Relaxed structures: Sc3Te2S2

In Sc3Te2S2, one S atom in 10 was replaced by P, Se or Br. All runs used one cell of 35 atoms, in which the atoms and the lattice relaxed.

Sc3Te2S2 (P-1), relaxed in r2SCAN:
{"group": "P-1", "cell": {"a": 3.809, "b": 6.617, "c": 6.982, "alpha": 82.06, "beta": 89.99, "gamma": 73.28}, "sites": [["S", "2i", 0.3713, 0.2573, 0.0987], ["Sc", "1a", 0, 0, 0], ["Sc", "2i", 0.2414, 0.5173, 0.769], ["Te", "2i", 0.1199, 0.7604, 0.3793]]}

Sc3Te2S2 (P-1), relaxed in PBEsol:
{"group": "P-1", "cell": {"a": 3.744, "b": 6.516, "c": 6.868, "alpha": 81.96, "beta": 89.98, "gamma": 73.31}, "sites": [["S", "2i", 0.3727, 0.2546, 0.1038], ["Sc", "1a", 0, 0, 0], ["Sc", "2i", 0.2431, 0.5139, 0.7711], ["Te", "2i", 0.1171, 0.7655, 0.3834]]}

P substituting for S in Sc3Te2S2 (P-1), 1 in 10, relaxed in r2SCAN:
35
Lattice="-5.3351 1.9073 -6.9284 7.3693 1.9056 -6.9082 1.0184 -7.6257 -6.9181" pbc="T T T"
Te 4.179 -3.815 -18.125
Te 0.895 -3.804 -16.471
Sc 5.337 -3.811 -15.439
S 3.773 -1.904 -14.508
Sc 8.386 -5.719 -13.823
Sc 2.001 -3.848 -13.834
Sc 2.039 0.005 -13.833
S 6.648 -3.811 -13.153
S 0.295 -1.9 -13.172
S 0.297 1.904 -13.162
P 0.322 -5.72 -13.125
Sc -1.249 -3.847 -12.259
Sc 5.087 -5.723 -12.222
Sc 5.083 -1.902 -12.23
Sc -1.272 -0.002 -12.235
Te 3.183 -3.81 -11.213
Te -3.178 -1.912 -11.226
Te 3.177 0.003 -11.213
Te -0.12 -0.009 -9.554
Te -0.124 -3.811 -9.536
Te 6.231 -1.904 -9.531
Sc 4.315 -3.814 -8.522
Sc -2.036 -1.904 -8.534
Sc 4.319 0.001 -8.52
Sc -2.011 1.905 -8.492
S 2.744 -5.713 -7.6
S 2.757 -1.909 -7.591
S -3.61 -0.006 -7.611
S 2.766 1.907 -7.595
Sc 1.019 -3.817 -6.917
Sc 0.987 0.034 -6.911
S -0.723 -1.913 -6.25
Sc -2.266 0.033 -5.34
Te 2.17 -0.004 -4.293
Te -1.139 0.001 -2.616

P substituting for S in Sc3Te2S2 (P-1), 1 in 10, relaxed in PBEsol:
35
Lattice="-5.2488 1.8758 -6.808 7.2611 1.8734 -6.7968 1.008 -7.494 -6.8009" pbc="T T T"
Te 4.093 -3.747 -17.794
Te 0.929 -3.739 -16.221
Sc 5.287 -3.745 -15.166
S 3.713 -1.87 -14.301
Sc 1.99 -3.769 -13.605
Sc 2.016 0.005 -13.602
P 0.341 -5.62 -12.859
S 6.567 -3.745 -12.9
S 0.311 -1.866 -12.914
S 0.313 1.874 -12.905
Sc -1.247 -3.77 -12.06
Sc 4.996 -5.622 -12.034
Sc 4.991 -1.869 -12.04
Sc -1.266 0.001 -12.044
Te 3.101 -3.745 -10.997
Te -3.161 -1.876 -11.005
Te 3.096 0.003 -10.997
Te -0.078 -3.746 -9.405
Te 6.179 -1.871 -9.403
Te -0.075 -0.006 -9.42
Sc 4.277 -3.748 -8.367
Sc -1.977 -1.872 -8.374
Sc 4.281 0.004 -8.364
Sc -1.956 1.873 -8.337
S 2.697 -5.616 -7.506
S 2.708 -1.875 -7.502
S -3.559 -0.003 -7.513
S 2.714 1.875 -7.503
Sc 1.007 -3.75 -6.802
Sc 0.986 0.023 -6.798
Sc 7.259 1.873 -6.795
S -0.695 -1.878 -6.108
Sc -2.254 0.024 -5.257
Te 2.1 -0.001 -4.192
Te -1.08 0.004 -2.602

Se substituting for S in Sc3Te2S2 (P-1), 1 in 10, relaxed in r2SCAN:
35
Lattice="-5.3375 1.9118 -6.916 7.3797 1.9109 -6.901 1.0218 -7.641 -6.9072" pbc="T T T"
Te 4.19 -3.819 -18.098
Te 0.893 -3.827 -16.433
Sc 5.358 -3.819 -15.417
S 3.794 -1.898 -14.507
Sc 2.088 -3.762 -13.831
Sc 2.041 0.006 -13.82
Se 0.337 -5.73 -13.064
S 6.669 -3.819 -13.135
S 0.304 -1.902 -13.136
S 0.309 1.912 -13.138
Sc 5.108 -5.727 -12.226
Sc -1.316 -3.763 -12.197
Sc 5.106 -1.917 -12.222
Sc -1.253 0.008 -12.231
Te 3.196 -3.823 -11.201
Te -3.202 -1.872 -11.194
Te 3.157 -0.035 -11.184
Te -0.119 -3.811 -9.535
Te 6.24 -1.916 -9.523
Te -0.129 0.011 -9.528
Sc 4.329 -3.824 -8.499
Sc -2.031 -1.905 -8.505
Sc 4.338 0 -8.503
Sc -2.061 1.912 -8.527
S 2.751 -5.726 -7.585
S 2.772 -1.922 -7.6
S -3.607 -0.002 -7.591
S 2.771 1.911 -7.595
Sc 1.02 -3.823 -6.914
Sc 1.063 -0.057 -6.93
Sc 7.377 1.909 -6.899
S -0.718 -1.916 -6.228
Sc -2.337 -0.056 -5.288
Te 2.169 0.004 -4.303
Te -1.136 -0.003 -2.625

Se substituting for S in Sc3Te2S2 (P-1), 1 in 10, relaxed in PBEsol:
35
Lattice="-5.2524 1.88 -6.7955 7.2729 1.8797 -6.789 1.0105 -7.5124 -6.7903" pbc="T T T"
Te 4.101 -3.752 -17.767
Te 0.926 -3.766 -16.182
Sc 5.307 -3.753 -15.148
S 3.736 -1.864 -14.3
Sc 2.066 -3.699 -13.598
Sc 2.019 0.007 -13.588
S 6.59 -3.753 -12.884
S 0.32 -1.871 -12.879
S 0.326 1.881 -12.884
Se 0.352 -5.633 -12.794
Sc 5.023 -5.63 -12.038
Sc -1.313 -3.693 -12
Sc 5.019 -1.887 -12.035
Sc -1.245 0.012 -12.04
Te 3.12 -3.76 -10.985
Te -3.186 -1.831 -10.974
Te 3.077 -0.042 -10.969
Te -0.074 -3.745 -9.402
Te 6.187 -1.886 -9.394
Te -0.086 0.015 -9.394
Sc 4.298 0 -8.351
Sc -2.007 1.88 -8.359
Sc 4.29 -3.763 -8.342
Sc -1.974 -1.869 -8.348
S 2.702 -5.629 -7.492
S 2.725 -1.89 -7.51
S -3.56 -0.003 -7.495
S 2.721 1.88 -7.502
Sc 1.009 -3.759 -6.797
Sc 1.051 -0.054 -6.814
Sc 7.271 1.878 -6.788
S -0.692 -1.882 -6.089
Sc -2.324 -0.06 -5.209
Te 2.105 0.008 -4.203
Te -1.08 -0.004 -2.609

Br substituting for S in Sc3Te2S2 (P-1), 1 in 10, relaxed in r2SCAN:
35
Lattice="-5.3437 1.918 -6.902 7.3926 1.9192 -6.8897 1.0235 -7.6661 -6.8937" pbc="T T T"
Te 4.223 -3.826 -18.067
Te 0.884 -3.867 -16.38
Sc 5.382 -3.827 -15.386
S 3.828 -1.876 -14.507
Sc 2.185 -3.661 -13.824
Sc 2.047 -0.003 -13.801
Sc 2.048 3.83 -13.787
S 6.694 -3.832 -13.11
S 0.317 -1.916 -13.091
S 0.321 1.922 -13.108
Br 0.329 -5.746 -13.022
Sc 5.126 -5.735 -12.222
Sc 5.134 -1.931 -12.211
Sc -1.238 0.014 -12.231
Sc -1.399 -3.65 -12.112
Te 3.209 -3.844 -11.187
Te -3.247 -1.814 -11.146
Te 3.12 -0.092 -11.139
Te -0.112 -3.816 -9.53
Te 6.249 -1.938 -9.51
Te -0.151 0.044 -9.498
Sc -2.143 1.92 -8.6
Sc 4.349 -3.846 -8.463
Sc -2.018 -1.901 -8.469
Sc 4.362 -0.01 -8.479
S 2.763 -5.752 -7.552
S 2.799 -1.956 -7.619
S -3.603 0.006 -7.558
S 2.768 1.919 -7.581
Sc 1.143 -0.17 -6.966
Sc 1.027 -3.82 -6.905
S -0.709 -1.913 -6.2
Sc -2.425 -0.177 -5.223
Te 2.158 0.021 -4.331
Te -1.137 -0.009 -2.63

Br substituting for S in Sc3Te2S2 (P-1), 1 in 10, relaxed in PBEsol:
35
Lattice="-5.2522 1.8852 -6.7805 7.2842 1.8868 -6.7825 1.0149 -7.5351 -6.7792" pbc="T T T"
Te 4.138 -3.761 -17.744
Te 0.928 -3.808 -16.133
Sc 5.332 -3.761 -15.122
S 3.771 -1.845 -14.307
Sc 2.16 -3.613 -13.591
Sc 2.029 0 -13.572
Sc 2.03 3.766 -13.56
S 6.618 -3.764 -12.864
S 0.344 1.888 -12.858
Br 0.349 -5.647 -12.76
S 0.34 -1.885 -12.836
Sc 5.047 -5.638 -12.039
Sc 5.046 -1.9 -12.032
Sc -1.226 0.017 -12.043
Sc -1.386 -3.586 -11.922
Te 3.139 -3.781 -10.972
Te -3.22 -1.774 -10.927
Te 3.047 -0.098 -10.931
Te -0.063 -3.752 -9.396
Te 6.195 -1.904 -9.386
Te -0.101 0.049 -9.368
Sc -2.077 1.886 -8.414
Sc 4.314 -3.786 -8.31
Sc -1.953 -1.865 -8.315
Sc 4.32 -0.008 -8.333
S 2.712 -5.65 -7.464
S 2.752 -1.921 -7.532
S -3.554 0 -7.466
S 2.719 1.886 -7.491
Sc 1.018 -3.758 -6.788
Sc 1.129 -0.152 -6.846
S -0.678 -1.879 -6.062
Sc -2.404 -0.175 -5.152
Te 2.097 0.022 -4.23
Te -1.083 -0.009 -2.614
